Relaxed structures: TiMo7

In TiMo7, every Ti atom was replaced by Ni, Cu or Hf. Each began in the structure of TiMo7, and the atoms and the lattice relaxed within its symmetry.

TiMo7 (P4/mmm), relaxed in r2SCAN (VASP):
{"group": "P4/mmm", "cell": {"a": 4.454, "c": 6.318}, "sites": [["Mo", "1b", 0, 0, 0.5], ["Mo", "1c", 0.5, 0.5, 0], ["Mo", "1d", 0.5, 0.5, 0.5], ["Mo", "4i", 0, 0.5, 0.2515], ["Ti", "1a", 0, 0, 0]]}

TiMo7 (P4/mmm), relaxed in PBEsol (Quantum ESPRESSO):
{"group": "P4/mmm", "cell": {"a": 4.413, "c": 6.261}, "sites": [["Mo", "1b", 0, 0, 0.5], ["Mo", "1c", 0.5, 0.5, 0], ["Mo", "1d", 0.5, 0.5, 0.5], ["Mo", "4i", 0, 0.5, 0.2509], ["Ti", "1a", 0, 0, 0]]}

NiMo7 (P4/mmm), relaxed in PBEsol (Quantum ESPRESSO):
{"group": "P4/mmm", "cell": {"a": 4.388, "c": 6.146}, "sites": [["Mo", "1b", 0, 0, 0.5], ["Mo", "1c", 0.5, 0.5, 0], ["Mo", "1d", 0.5, 0.5, 0.5], ["Mo", "4i", 0, 0.5, 0.2518], ["Ni", "1a", 0, 0, 0]]}

CuMo7 (P4/mmm), relaxed in r2SCAN (VASP):
{"group": "P4/mmm", "cell": {"a": 4.425, "c": 6.265}, "sites": [["Cu", "1a", 0, 0, 0], ["Mo", "1b", 0, 0, 0.5], ["Mo", "1c", 0.5, 0.5, 0], ["Mo", "1d", 0.5, 0.5, 0.5], ["Mo", "4i", 0, 0.5, 0.2551]]}

CuMo7 (P4/mmm), relaxed in PBEsol (Quantum ESPRESSO):
{"group": "P4/mmm", "cell": {"a": 4.385, "c": 6.217}, "sites": [["Cu", "1a", 0, 0, 0], ["Mo", "1b", 0, 0, 0.5], ["Mo", "1c", 0.5, 0.5, 0], ["Mo", "1d", 0.5, 0.5, 0.5], ["Mo", "4i", 0, 0.5, 0.2551]]}

HfMo7 (P4/mmm), relaxed in PBEsol (Quantum ESPRESSO):
{"group": "P4/mmm", "cell": {"a": 4.46, "c": 6.342}, "sites": [["Hf", "1a", 0, 0, 0], ["Mo", "1b", 0, 0, 0.5], ["Mo", "1c", 0.5, 0.5, 0], ["Mo", "1d", 0.5, 0.5, 0.5], ["Mo", "4i", 0, 0.5, 0.2564]]}

NiMo7 (P4/mmm), held on the lattice of TiMo7, relaxed in r2SCAN (VASP):
{"group": "P4/mmm", "cell": {"a": 4.454, "c": 6.317}, "sites": [["Mo", "1b", 0, 0, 0.5], ["Mo", "1c", 0.5, 0.5, 0], ["Mo", "1d", 0.5, 0.5, 0.5], ["Mo", "4i", 0, 0.5, 0.2526], ["Ni", "1a", 0, 0, 0]]}

NiMo7 (P4/mmm), held on the lattice of TiMo7, relaxed in PBEsol (Quantum ESPRESSO):
{"group": "P4/mmm", "cell": {"a": 4.413, "c": 6.261}, "sites": [["Mo", "1b", 0, 0, 0.5], ["Mo", "1c", 0.5, 0.5, 0], ["Mo", "1d", 0.5, 0.5, 0.5], ["Mo", "4i", 0, 0.5, 0.2528], ["Ni", "1a", 0, 0, 0]]}
